Relaxed structures: HfTi3N2

In HfTi3N2, every Hf atom was replaced by Si or Zr. Each began in the structure of HfTi3N2, and the atoms and the lattice relaxed within its symmetry.

HfTi3N2 (Amm2), relaxed in PBE (VASP):
{"group": "Amm2", "cell": {"a": 3.097, "b": 7.028, "c": 7.284}, "sites": [["Hf", "2b", 0.5, 0, 0.2063], ["N", "2a", 0, 0, 0.9891], ["N", "2b", 0.5, 0, 0.5078], ["Ti", "2b", 0.5, 0, 0.7951], ["Ti", "4d", 0, 0.2009, 0.5008]]}

SiTi3N2 (Amm2), unstable to distortion according to a learned potential, relaxed in r2SCAN (our DFT code):
{"group": "Amm2", "cell": {"a": 2.967, "b": 5.496, "c": 10.039}, "sites": [["N", "2a", 0, 0, 0.894], ["N", "2b", 0.5, 0, 0.5509], ["Si", "2b", 0.5, 0, 0.2125], ["Ti", "2b", 0.5, 0, 0.7695], ["Ti", "4d", 0, 0.2479, 0.5366]]}

ZrTi3N2 (Amm2), relaxed in PBE (VASP):
{"group": "Amm2", "cell": {"a": 3.108, "b": 7.029, "c": 7.348}, "sites": [["N", "2a", 0, 0, 0.9853], ["N", "2b", 0.5, 0, 0.5105], ["Ti", "2b", 0.5, 0, 0.796], ["Ti", "4d", 0, 0.2008, 0.5008], ["Zr", "2b", 0.5, 0, 0.2066]]}
